Crystal record: Bi4SSeTe4 (R3m)

This crystal was derived from Sb4SSeTe4 (R3m; itself made from Sb2Te3 by substitution) by replacing Sb by Bi.

We optimised the atoms and lattice with plane-wave r2SCAN+rVV10 in VASP, keeping the symmetry. We then ran the hybrid HSE06 (VASP) on the result. For comparison we relaxed it with rev-vdW-DF2 (VASP).

Computing times, on virtual CPUs of a shared Intel Xeon server
Method | k-points | One run
r2SCAN+rVV10 (VASP) | 6×6×6 | 3.3 min on 12 CPUs
rev-vdW-DF2 (VASP) | 6×6×6 | 2 min on 8 CPUs
TM (VASP) | 6×6×6 | 7.4 min on 2 CPUs
HSE06 (VASP) | 4×4×4 | 46 min on 16 CPUs
One run is the wall time to compute the 10-atom cell from scratch, at fixed geometry with those k-points, plus any analysis of its bands, orbitals and charges, which differs between methods.

Spin-orbit coupling is left out of the properties listed below, though the crystal holds Bi and Te. The formation energy's elemental references include the S8 molecule.

Property | Method and value
Band gap (eV) | r2SCAN+rVV10 gives 0.32, HSE06 gives 0.49, rev-vdW-DF2 gives 0.15
Formation energy (eV/atom) | r2SCAN+rVV10 gives −0.326, rev-vdW-DF2 gives −0.294
Volume per atom (Å³) | r2SCAN+rVV10 gives 32.37, rev-vdW-DF2 gives 32.08
Harmonic-mean electron mass (m_e) | r2SCAN+rVV10 gives 0.219
Harmonic-mean hole mass (m_e) | r2SCAN+rVV10 gives 0.24

In r2SCAN+rVV10 the gap is direct; the valence edge is mainly Te p and Se p; the conduction edge is mainly Bi p and Te p.

Trigonal, R3m (No. 160, hexagonal axes), with a = 4.288 Å, c = 60.972 Å
S 3a (0, 0, 0.0025)
Se 3a (0, 0, 0.3884)
Bi 3a (0, 0, 0.3074), 3a (0, 0, 0.1994), 3a (0, 0, 0.7975), 3a (0, 0, 0.6973)
Te 3a (0, 0, 0.1019), 3a (0, 0, 0.8952), 3a (0, 0, 0.6118), 3a (0, 0, 0.4987)